Relaxed structures: AlBNAs

Hydrostatic pressure was applied to AlBNAs. The atoms and the lattice relaxed at each pressure.

AlBNAs (R3m), relaxed in rev-vdW-DF2 (VASP):
{"group": "R3m", "cell": {"a": 3.263, "c": 16.329}, "sites": [["Al", "3a", 0, 0, 0.0177], ["As", "3a", 0, 0, 0.8658], ["B", "3a", 0, 0, 0.4819], ["N", "3a", 0, 0, 0.3845]]}

AlBNAs (R3m), at 2 GPa, relaxed in PBEsol (GPAW):
{"group": "R3m", "cell": {"a": 3.238, "c": 16.187}, "sites": [["Al", "3a", 0, 0, 0.0177], ["As", "3a", 0, 0, 0.8658], ["B", "3a", 0, 0, 0.4819], ["N", "3a", 0, 0, 0.3846]]}

AlBNAs (R3m), at 2 GPa, relaxed in rev-vdW-DF2 (VASP):
{"group": "R3m", "cell": {"a": 3.249, "c": 16.256}, "sites": [["Al", "3a", 0, 0, 0.9823], ["As", "3a", 0, 0, 0.134], ["B", "3a", 0, 0, 0.5181], ["N", "3a", 0, 0, 0.6156]]}

AlBNAs (R3m), at 4 GPa, relaxed in PBEsol (GPAW):
{"group": "R3m", "cell": {"a": 3.225, "c": 16.121}, "sites": [["Al", "3a", 0, 0, 0.9824], ["As", "3a", 0, 0, 0.134], ["B", "3a", 0, 0, 0.518], ["N", "3a", 0, 0, 0.6156]]}

AlBNAs (R3m), at 4 GPa, relaxed in rev-vdW-DF2 (VASP):
{"group": "R3m", "cell": {"a": 3.236, "c": 16.188}, "sites": [["Al", "3a", 0, 0, 0.0177], ["As", "3a", 0, 0, 0.8661], ["B", "3a", 0, 0, 0.482], ["N", "3a", 0, 0, 0.3842]]}

AlBNAs (R3m), at 6 GPa, relaxed in PBEsol (GPAW):
{"group": "R3m", "cell": {"a": 3.213, "c": 16.058}, "sites": [["Al", "3a", 0, 0, 0.0176], ["As", "3a", 0, 0, 0.8661], ["B", "3a", 0, 0, 0.482], ["N", "3a", 0, 0, 0.3843]]}

AlBNAs (R3m), at 6 GPa, relaxed in rev-vdW-DF2 (VASP):
{"group": "R3m", "cell": {"a": 3.223, "c": 16.123}, "sites": [["Al", "3a", 0, 0, 0.0176], ["As", "3a", 0, 0, 0.8663], ["B", "3a", 0, 0, 0.482], ["N", "3a", 0, 0, 0.3841]]}
